Computed properties of Co6NiSn2Si2 (P3m1)

This crystal was modelled from Co6NiGe2Si2 (P3m1; itself made from Co7Ge4 by substitution) by replacing Ge by Sn.

Method
Our DFT code relaxed the cell in r2SCAN, with our DFT code's soft PAW datasets, plane waves to 500 eV, Gaussian smearing of 0.1 eV. That geometry also served for the hybrid HSE06 (our DFT code). A copy was also relaxed with PBEsol (our DFT code).

Computing times, on virtual CPUs of a shared Intel Xeon server
Method | k-points | One run
r2SCAN (our DFT code) | 9×9×3 | 3.5 min on 2 CPUs
r2SCAN (VASP) | 9×9×3 | not given
PBEsol (our DFT code) | 9×9×3 | 3.2 min on 1 CPU
mBEEF (VASP) | 9×9×3 | not given
HSE06 (our DFT code) | 9×9×3 | 8.3 min on 12 CPUs
PBEsol+DMFT (w2dynamics) | 12×12×4 | not given
One run is the wall time to compute the 11-atom cell from scratch, at fixed geometry with those k-points, plus any analysis of its bands, orbitals and charges, which differs between methods. DMFT's k-points and times are for primitive cells, which can have fewer atoms, and one run covers its bands and all the iterations of its loop.

r2SCAN tends to overstate a metal's moments. HSE06 tends to make a metal's bands too wide and its moments too large, so a GGA is often nearer to measurement. The density of states is a broadened average over interpolated bands, and can be 20% or more from the value at the Fermi level itself. Bulk Co6NiSn2Si2 was computed with parallel spins. At its relaxed geometry under PBEsol, the lower of two antiparallel starts ends within 15 meV per magnetic atom, so the true order is left open. That test may not hold for r2SCAN, which finds much larger moments.

Structure
The crystal is trigonal (P3m1). Its primitive cell in extended XYZ format, in Å:
11
Lattice="3.965 0 0 -1.9825 3.4338 0 0 0 10.2829" pbc="T T T"
Si 1.983 1.145 7.425
Si 0 2.289 5.484
Co 0 0 8.841
Co 0 0 1.193
Co 0 0 6.378
Co 1.983 1.145 4.984
Co 0 2.289 7.719
Co 0 2.289 3.24
Ni 0 0 3.949
Sn 1.983 1.145 2.245
Sn 0 2.289 10.24

Properties
Property | r2SCAN | HSE06 | PBEsol
Formation energy (eV/atom) | −0.070 | n/a | −0.240
Spin moment per atom (μB) | 0.56 | 0.77 | 0.18
Volume per atom (Å³) | 12.73 | n/a | 12.36
Density of states within 0.4 eV of E_F (states/eV per atom) | 0.66 | 0.27 | 1.01

It has no band gap in r2SCAN, and the states at the Fermi level are mainly Co d. It has none in HSE06 either. Dynamical mean-field theory (PBEsol+DMFT in w2dynamics; U = 7.3 eV and J = 0.88 eV on Co d; U = 8.5 eV and J = 0.93 eV on Ni d) describes the paramagnet at 600 K. Such results depend on U and J. The paramagnet is a Fermi liquid. It has a mass enhancement of 1.7 and unscreened d moments of up to 0.7 μB.

Stability
At 0 K, the machine-learned potential SevenNet-l3i5 finds almost no stiffness against one strain.